Relaxed structures: Ca3SiO

In Ca3SiO, every O atom was replaced by S or Se. Each began in the structure of Ca3SiO, and the atoms and the lattice relaxed within its symmetry.

Ca3SiS (Imma), unstable to distortion according to a learned potential, relaxed in r2SCAN:
{"group": "Imma", "cell": {"a": 7.269, "b": 10.742, "c": 7.261}, "sites": [["Ca", "4e", 0, 0.25, 0.6263], ["Ca", "8g", 0.25, 0.078, 0.25], ["S", "4b", 0, 0, 0.5], ["Si", "4e", 0, 0.25, 0.0287]]}

Ca3SiSe (Imma), unstable to distortion according to a learned potential, relaxed in r2SCAN:
{"group": "Imma", "cell": {"a": 7.419, "b": 11.406, "c": 7.31}, "sites": [["Ca", "4e", 0, 0.25, 0.6396], ["Ca", "8g", 0.25, 0.0917, 0.25], ["Se", "4b", 0, 0, 0.5], ["Si", "4e", 0, 0.25, 0.0383]]}

Ca3SiSe (Imma), unstable to distortion according to a learned potential, relaxed in PBEsol:
{"group": "Imma", "cell": {"a": 7.364, "b": 11.179, "c": 7.262}, "sites": [["Ca", "4e", 0, 0.25, 0.6379], ["Ca", "8g", 0.25, 0.0897, 0.25], ["Se", "4b", 0, 0, 0.5], ["Si", "4e", 0, 0.25, 0.0371]]}
